Relaxed structures: Sr2PdAuIn4

In Sr2PdAuIn4, one Pd atom in 4 was replaced by Ni or Pt. All runs used one cell of 32 atoms, in which the atoms and the lattice relaxed.

Sr2PdAuIn4 (Amm2), relaxed in HSE06:
{"group": "Amm2", "cell": {"a": 7.892, "b": 4.599, "c": 11.194}, "sites": [["Au", "2b", 0.5, 0, 0.1573], ["In", "4c", 0.1923, 0, 0.2898], ["In", "4c", 0.2998, 0, 0.5867], ["Pd", "2a", 0, 0, 0.721], ["Sr", "2a", 0, 0, 0.0005], ["Sr", "2b", 0.5, 0, 0.8733]]}

Sr2PdAuIn4 (Amm2), relaxed in HISS:
{"group": "Amm2", "cell": {"a": 7.854, "b": 4.604, "c": 11.137}, "sites": [["Au", "2b", 0.5, 0, 0.157], ["In", "4c", 0.1923, 0, 0.2896], ["In", "4c", 0.3009, 0, 0.5869], ["Pd", "2a", 0, 0, 0.7213], ["Sr", "2a", 0, 0, 0.0008], ["Sr", "2b", 0.5, 0, 0.8729]]}

Ni substituting for Pd in Sr2PdAuIn4 (Amm2), 1 in 4, relaxed in r2SCAN:
{"group": "Cmm2", "cell": {"a": 9.08, "b": 15.712, "c": 11.282}, "sites": [["Au", "4c", 0.25, 0.25, 0.3417], ["Au", "4e", 0, 0.2503, 0.8421], ["In", "4e", 0, 0.096, 0.7116], ["In", "4e", 0, 0.1452, 0.4083], ["In", "4e", 0, 0.35, 0.4112], ["In", "4e", 0, 0.4039, 0.7112], ["In", "8f", 0.242, 0.0944, 0.2128], ["In", "8f", 0.2493, 0.1495, 0.9125], ["Ni", "2a", 0, 0, 0.2804], ["Pd", "2b", 0, 0.5, 0.2791], ["Pd", "4d", 0.2498, 0.5, 0.7801], ["Sr", "2a", 0, 0, 0.0028], ["Sr", "2b", 0, 0.5, 0.0023], ["Sr", "4c", 0.25, 0.25, 0.6244], ["Sr", "4d", 0.2496, 0.5, 0.5012], ["Sr", "4e", 0, 0.2532, 0.1252]]}

Ni substituting for Pd in Sr2PdAuIn4 (Amm2), 1 in 4, relaxed in PBEsol:
{"group": "Cmm2", "cell": {"a": 9.047, "b": 15.542, "c": 11.049}, "sites": [["Au", "4c", 0.25, 0.25, 0.3433], ["Au", "4e", 0, 0.2504, 0.8437], ["In", "4e", 0, 0.0963, 0.7083], ["In", "4e", 0, 0.1454, 0.4113], ["In", "4e", 0, 0.3503, 0.4148], ["In", "4e", 0, 0.4037, 0.7076], ["In", "8f", 0.242, 0.0948, 0.2094], ["In", "8f", 0.249, 0.1493, 0.916], ["Ni", "2a", 0, 0, 0.2792], ["Pd", "2b", 0, 0.5, 0.2776], ["Pd", "4d", 0.2498, 0.5, 0.7786], ["Sr", "2a", 0, 0, 0.0001], ["Sr", "2b", 0, 0.5, 0.9991], ["Sr", "4c", 0.25, 0.25, 0.6274], ["Sr", "4d", 0.2499, 0.5, 0.498], ["Sr", "4e", 0, 0.2535, 0.1281]]}

Ni substituting for Pd in Sr2PdAuIn4 (Amm2), 1 in 4, relaxed in HSE06:
{"group": "Cmm2", "cell": {"a": 9.131, "b": 15.775, "c": 11.23}, "sites": [["Au", "4c", 0.25, 0.25, 0.3414], ["Au", "4e", 0, 0.2504, 0.8419], ["In", "4e", 0, 0.0961, 0.7117], ["In", "4e", 0, 0.1457, 0.4085], ["In", "4e", 0, 0.35, 0.4116], ["In", "4e", 0, 0.4039, 0.7108], ["In", "8f", 0.2422, 0.0946, 0.2125], ["In", "8f", 0.2491, 0.1496, 0.9129], ["Ni", "2a", 0, 0, 0.2801], ["Pd", "2b", 0, 0.5, 0.2793], ["Pd", "4d", 0.2498, 0.5, 0.78], ["Sr", "2a", 0, 0, 0.0031], ["Sr", "2b", 0, 0.5, 0.0019], ["Sr", "4c", 0.25, 0.25, 0.6249], ["Sr", "4d", 0.25, 0, 0.5008], ["Sr", "4e", 0, 0.2532, 0.1255]]}

Pt substituting for Pd in Sr2PdAuIn4 (Amm2), 1 in 4, relaxed in r2SCAN:
{"group": "Cmm2", "cell": {"a": 9.13, "b": 15.726, "c": 11.245}, "sites": [["Au", "4c", 0.25, 0.25, 0.3424], ["Au", "4e", 0, 0.2503, 0.8427], ["In", "4e", 0, 0.096, 0.7108], ["In", "4e", 0, 0.1498, 0.4143], ["In", "4e", 0, 0.3507, 0.4133], ["In", "4e", 0, 0.404, 0.7102], ["In", "8f", 0.249, 0.096, 0.2105], ["In", "8f", 0.2497, 0.1496, 0.9127], ["Pd", "2b", 0, 0.5, 0.2781], ["Pd", "4d", 0.2499, 0.5, 0.779], ["Pt", "2a", 0, 0, 0.2804], ["Sr", "2a", 0, 0, 0.0008], ["Sr", "2b", 0, 0.5, 0.9995], ["Sr", "4c", 0.25, 0.25, 0.6262], ["Sr", "4d", 0.249, 0, 0.4992], ["Sr", "4e", 0, 0.2506, 0.1262]]}

Pt substituting for Pd in Sr2PdAuIn4 (Amm2), 1 in 4, relaxed in PBEsol:
{"group": "Cmm2", "cell": {"a": 9.093, "b": 15.555, "c": 11.036}, "sites": [["Au", "4c", 0.25, 0.25, 0.3439], ["Au", "4e", 0, 0.2502, 0.8443], ["In", "4e", 0, 0.0964, 0.7078], ["In", "4e", 0, 0.1497, 0.4172], ["In", "4e", 0, 0.3509, 0.4162], ["In", "4e", 0, 0.4037, 0.7071], ["In", "8f", 0.2493, 0.0964, 0.2073], ["In", "8f", 0.2497, 0.1494, 0.9157], ["Pd", "2b", 0, 0.5, 0.277], ["Pd", "4d", 0.2499, 0.5, 0.7777], ["Pt", "2a", 0, 0, 0.2791], ["Sr", "2a", 0, 0, 0.9979], ["Sr", "2b", 0, 0.5, 0.9967], ["Sr", "4c", 0.25, 0.25, 0.629], ["Sr", "4d", 0.249, 0, 0.4964], ["Sr", "4e", 0, 0.2505, 0.129]]}

Pt substituting for Pd in Sr2PdAuIn4 (Amm2), 1 in 4, relaxed in HSE06:
{"group": "Cmm2", "cell": {"a": 9.176, "b": 15.784, "c": 11.208}, "sites": [["Au", "4c", 0.25, 0.25, 0.3422], ["Au", "4e", 0, 0.2502, 0.8426], ["In", "4e", 0, 0.0962, 0.7108], ["In", "4e", 0, 0.1495, 0.4141], ["In", "4e", 0, 0.3506, 0.4132], ["In", "4e", 0, 0.4039, 0.7102], ["In", "8f", 0.2483, 0.096, 0.2105], ["In", "8f", 0.2496, 0.1498, 0.9128], ["Pd", "2b", 0, 0.5, 0.2781], ["Pd", "4d", 0.2499, 0.5, 0.7791], ["Pt", "2a", 0, 0, 0.2804], ["Sr", "2a", 0, 0, 0.0005], ["Sr", "2b", 0, 0.5, 0.9995], ["Sr", "4c", 0.25, 0.25, 0.6263], ["Sr", "4d", 0.2492, 0, 0.4992], ["Sr", "4e", 0, 0.2508, 0.1265]]}

Pt substituting for Pd in Sr2PdAuIn4 (Amm2), 1 in 4, relaxed in HISS:
{"group": "Cmm2", "cell": {"a": 9.173, "b": 15.716, "c": 11.163}, "sites": [["Au", "4c", 0.25, 0.25, 0.3424], ["Au", "4e", 0, 0.2502, 0.8429], ["In", "4e", 0, 0.0962, 0.711], ["In", "4e", 0, 0.1497, 0.4138], ["In", "4e", 0, 0.35, 0.4128], ["In", "4e", 0, 0.4039, 0.7108], ["In", "8f", 0.2478, 0.0959, 0.2108], ["In", "8f", 0.2497, 0.1504, 0.9124], ["Pd", "2b", 0, 0.5, 0.2778], ["Pd", "4d", 0.2498, 0.5, 0.7789], ["Pt", "2a", 0, 0, 0.2801], ["Sr", "2a", 0, 0, 0.9999], ["Sr", "2b", 0, 0.5, 0.9995], ["Sr", "4c", 0.25, 0.25, 0.6265], ["Sr", "4d", 0.2494, 0, 0.4992], ["Sr", "4e", 0, 0.251, 0.1266]]}
